Relaxed structures: YScN2

Films of YScN2 with (110) faces were cut to different thicknesses. Each has the bulk's composition, and bare surfaces. Indices refer to the conventional cell of the ordered crystal (P4/mmm). On the cubic axes of the simpler crystal in which Sc and Y aren't told apart, (110) is of the type {100}. The in-plane lattice was held at the bulk's, and all atoms relaxed.

The (110) surface of YScN2 (P4/mmm), 14.2 Å film, relaxed in PBE (VASP):
24
Lattice="4.7218 0 0 0 4.7362 0 0 0 24.8404" pbc="T T F"
N 0 0 6.508
Y 0 2.368 6.45
Sc 2.361 0 6.694
N 2.361 2.368 6.686
N 2.361 0 8.836
N 0 2.368 8.833
Sc 2.361 2.368 8.833
Y 0 0 8.871
N 0 0 11.229
Y 0 2.368 11.217
Sc 2.361 0 11.285
N 2.361 2.368 11.295
N 2.361 0 13.545
Y 0 0 13.623
N 0 2.368 13.611
Sc 2.361 2.368 13.556
N 0 0 16.007
Sc 2.361 0 16.007
Y 0 2.368 15.969
N 2.361 2.368 16.004
Sc 2.361 2.368 18.146
N 2.361 0 18.155
N 0 2.368 18.333
Y 0 0 18.39
